Relaxed structures: Ti2NbAl3

Films of Ti2NbAl3 with (11-20) faces were cut to different thicknesses. Each has the bulk's composition, and bare surfaces. The in-plane lattice was held at the bulk's, and all atoms relaxed.

The (11-20) surface of Ti2NbAl3 (P-3m1), 4.5 Å film, relaxed in PBEsol (Quantum ESPRESSO):
12
Lattice="5.4822 0 0 0 7.8013 0 0 0 15.2513" pbc="T T F"
Ti 5.099 3.984 6.314
Ti 2.211 6.417 6.314
Al 2.35 3.661 6.39
Al 4.96 6.741 6.39
Al 3.655 1.3 6.796
Nb 0.914 1.3 7.019
Nb 0.914 5.201 8.233
Al 3.655 5.201 8.455
Ti 5.099 0.084 8.938
Ti 2.211 2.517 8.938
Al 4.96 2.84 8.861
Al 2.35 7.562 8.861

The (11-20) surface of Ti2NbAl3 (P-3m1), 6.8 Å film, relaxed in PBEsol (Quantum ESPRESSO):
18
Lattice="5.4822 0 0 0 7.8013 0 0 0 17.5026" pbc="T T F"
Al 2.43 3.764 6.314
Al 4.88 6.638 6.314
Al 3.655 1.3 6.584
Ti 5.237 3.969 6.61
Ti 2.073 6.433 6.61
Nb 0.914 1.3 6.683
Al 2.442 0.082 8.751
Al 4.867 2.518 8.751
Ti 2.047 2.681 8.751
Nb 0.914 5.201 8.751
Al 3.655 5.201 8.751
Ti 5.262 7.721 8.751
Nb 0.914 1.3 10.82
Al 3.655 1.3 10.919
Ti 5.237 3.969 10.893
Ti 2.073 6.433 10.893
Al 2.43 3.764 11.188
Al 4.88 6.638 11.188

The (11-20) surface of Ti2NbAl3 (P-3m1), 9.0 Å film, relaxed in PBEsol (Quantum ESPRESSO):
24
Lattice="5.4822 0 0 0 7.8013 0 0 0 19.754" pbc="T T F"
Al 2.398 3.745 6.303
Al 4.912 6.656 6.303
Al 3.655 1.3 6.61
Ti 5.218 3.995 6.583
Ti 2.092 6.407 6.583
Nb 0.914 1.3 6.734
Nb 0.914 5.201 8.72
Al 3.655 5.201 8.698
Al 2.448 0.025 8.774
Ti 2.038 2.629 8.759
Al 4.862 2.575 8.774
Ti 5.271 7.773 8.759
Nb 0.914 1.3 11.034
Al 2.448 3.926 10.98
Ti 5.271 3.872 10.995
Ti 2.038 6.53 10.995
Al 4.862 6.476 10.98
Al 3.655 1.3 11.056
Nb 0.914 5.201 13.02
Al 3.655 5.201 13.144
Ti 5.218 0.094 13.171
Ti 2.092 2.506 13.171
Al 4.912 2.756 13.451
Al 2.398 7.646 13.451
